Relaxed structures: Fe3Ge

The amount of Cu in Fe3Ge was varied, by putting it in place of one Fe atom (next to 8 Fe) in cells of 32, 16 and 8 atoms. In each cell the atoms and the lattice relaxed.

Cu substituting for Fe (next to 8 Fe) in Fe3Ge (Fm-3m), 4.17% Cu, spin-polarized, relaxed in PBEsol (our DFT code):
{"group": "Fm-3m", "cell": {"a": 11.27}, "sites": [["Cu", "4a", 0, 0, 0], ["Fe", "4b", 0, 0, 0.5], ["Fe", "24d", 0, 0.25, 0.25], ["Fe", "32f", 0.1243, 0.1243, 0.1243], ["Fe", "32f", 0.1254, 0.1254, 0.3746], ["Ge", "8c", 0.25, 0.25, 0.25], ["Ge", "24e", 0, 0, 0.252]]}

Cu substituting for Fe (next to 8 Fe) in Fe3Ge (Fm-3m), 4.17% Cu, spin-polarized, relaxed in r2SCAN (our DFT code) (doubtful):
{"group": "Fm-3m", "cell": {"a": 11.521}, "sites": [["Cu", "4a", 0, 0, 0], ["Fe", "4b", 0, 0, 0.5], ["Fe", "24d", 0, 0.25, 0.25], ["Fe", "32f", 0.1231, 0.1231, 0.1231], ["Fe", "32f", 0.1262, 0.1262, 0.3738], ["Ge", "8c", 0.25, 0.25, 0.25], ["Ge", "24e", 0, 0, 0.2553]]}

Cu substituting for Fe (next to 8 Fe) in Fe3Ge (Fm-3m), 8.33% Cu, spin-polarized, relaxed in PBEsol (our DFT code):
{"group": "Pm-3m", "cell": {"a": 5.637}, "sites": [["Cu", "1a", 0, 0, 0], ["Fe", "3c", 0, 0.5, 0.5], ["Fe", "8g", 0.2495, 0.2495, 0.2495], ["Ge", "1b", 0.5, 0.5, 0.5], ["Ge", "3d", 0, 0, 0.5]]}

Cu substituting for Fe (next to 8 Fe) in Fe3Ge (Fm-3m), 8.33% Cu, spin-polarized, relaxed in r2SCAN (our DFT code) (doubtful):
{"group": "Pm-3m", "cell": {"a": 5.768}, "sites": [["Cu", "1a", 0, 0, 0], ["Fe", "3c", 0, 0.5, 0.5], ["Fe", "8g", 0.2485, 0.2485, 0.2485], ["Ge", "1b", 0.5, 0.5, 0.5], ["Ge", "3d", 0, 0, 0.5]]}

Cu substituting for Fe (next to 8 Fe) in Fe3Ge (Fm-3m), 16.7% Cu, spin-polarized, relaxed in PBEsol (our DFT code):
8
Lattice="0 -2.8131 -2.8131 0 -2.8131 2.8131 -5.6653 0 0" pbc="T T T"
Fe -4.245 -1.407 -1.407
Fe -1.42 -1.407 -1.407
Fe -2.833 -2.813 0
Ge 0 -2.813 0
Ge -2.833 0 0
Cu 0 0 0
Fe -4.245 -1.407 1.407
Fe -1.42 -1.407 1.407

Cu substituting for Fe (next to 8 Fe) in Fe3Ge (Fm-3m), 16.7% Cu, spin-polarized, relaxed in LDA (VASP):
8
Lattice="0 -2.7945 -2.7945 0 -2.7945 2.7945 -5.5728 0 0" pbc="T T T"
Fe -4.169 -1.397 -1.397
Fe -1.403 -1.397 -1.397
Fe -2.786 -2.794 0
Ge 0 -2.794 0
Ge -2.786 0 0
Cu 0 0 0
Fe -4.169 -1.397 1.397
Fe -1.403 -1.397 1.397
